BiSbV2O8 (Imm2)

The starting structure is that of SbVO4 (Cm), with the Sb on one of its sites replaced by Bi.

Method
VASP relaxed the atoms and the lattice in PBE+U, with PBE PAW potentials (O, V_pv, Sb, Bi), a 520 eV cutoff, Gaussian smearing of 0.05 eV, U = 3.25 eV on V d and 4×4×3 k-points along the computed cell's own vectors. r2SCAN was run once at that geometry, with no U, from the same starting spins. The spins are collinear and spin–orbit coupling is left out, so no moment has an orbital part. An atom's moment is the part within a sphere round it, so the atoms' moments needn't add up to the cell's. In a test, such moments on V to Ni lay typically 0.2 to 0.4 μB from measured ordered moments. In a test, a search of spin orders like the one below ended with antiparallel spins for three in four known antiferromagnets, and with parallel ones for seven in eight ferromagnets.

Computing times, on virtual CPUs of a shared server
Method | k-points | Work | Runs | Total CPU time
PBE+U (VASP) | 4×4×3 | 1 cell of 24 atoms, relaxed | 13 | 2.2 h
r2SCAN (VASP) | 4×4×3 | 1 cell of 24 atoms, fixed geometry | 1 | 53 min
A total includes any relaxation, mostly from another method's geometry, and further runs for band edges, spin states, other properties or references, whose cells and meshes can differ.

The PBE+U formation energy is against the pure elements, each relaxed by the same method but with no U on V. It includes the fitted corrections of Wang et al. (2021) that the Materials Project uses: −0.687 eV for each O and −1.700 eV for each V. In a test on known compounds, such values lay typically 0.05 eV per atom from measured enthalpies, and over 0.18 in one case of ten. It doesn't show whether the crystal is stable against other compounds.

Structure
The crystal is orthorhombic (Imm2). Its 24-atom cell in POSCAR format:
BiSbV2O8
1.0
3.3343 3.4843 3.1998
-3.3343 3.4843 3.1998
0 -6.9685 6.3997
O V Sb Bi
16 4 2 2
Direct
0.9051 0.9051 0.092
0.8554 0.4314 0.1434
0.4314 0.8554 0.1434
0.592 0.592 0.4051
0.3381 0.3381 0.1618
0.1581 0.5566 0.8574
0.5566 0.1581 0.8574
0.6618 0.6618 0.8381
0.4051 0.4051 0.592
0.3554 0.9314 0.6434
0.9314 0.3554 0.6434
0.092 0.092 0.9051
0.8381 0.8381 0.6618
0.6581 0.0566 0.3574
0.0566 0.6581 0.3574
0.1618 0.1618 0.3381
0.7462 0.7462 0.2462
0.1303 0.1303 0.1303
0.2462 0.2462 0.7462
0.6303 0.6303 0.6303
0.3752 0.3752 0.3752
0.8752 0.8752 0.8752
0.4999 0.4999 0.9999
0.9999 0.9999 0.4999

Spin moments in μB, in the same order of atoms:
PBE+U: −0.03 −0.07 −0.07 0.00 −0.03 0.02 0.02 0.04 0.03 0.07 0.07 0.00 0.03 −0.02 −0.02 −0.04 1.17 1.12 −1.17 −1.12 0.01 −0.01 0.00 0.00
r2SCAN: −0.03 −0.08 −0.08 0.00 −0.03 0.02 0.02 0.03 0.03 0.08 0.08 0.00 0.03 −0.02 −0.02 −0.03 1.08 1.15 −1.08 −1.15 0.01 −0.01 0.00 0.00

Results
Net spin moment of the 24-atom cell: PBE+U gives 0.00 μB, r2SCAN gives 0.00 μB
Formation energy: PBE+U gives −2.063 eV/atom
Volume: PBE+U gives 12.39 Å³ per atom

In PBE+U the state given has antiparallel spins that cancel, and a gap at the computed k-points. Its spins started with sizes of 3 μB on V. The cell was doubled to hold this order. The crystal was first relaxed from a start with parallel spins, and two other patterns of signs were then tried at that geometry. The lower lay 4 meV per atom of V below the first state, so it was relaxed in its turn and is the one given. The first had parallel spins, with a net moment of 4.00 μB for this cell. So small a difference leaves the true order open. The relaxation kept the symmetry of the atoms and their starting spins. Any distortions of under 0.02 Å were then averaged out.